Relaxed structures: CoNi2

Films of CoNi2 with (0001) faces were cut to different thicknesses. Each has the bulk's composition, and bare surfaces. Indices refer to the conventional cell of the ordered crystal (P-3m1). On the cubic axes of the simpler crystal in which Co and Ni aren't told apart, (0001) is of the type {111}. The in-plane lattice was held at the bulk's, and all atoms relaxed.

CoNi2 (P-3m1), spin-polarized, relaxed in LDA (CP2K):
{"group": "P-3m1", "cell": {"a": 2.423, "c": 5.96}, "sites": [["Co", "1a", 0, 0, 0], ["Ni", "2d", "1/3", "2/3", 0.3318]]}
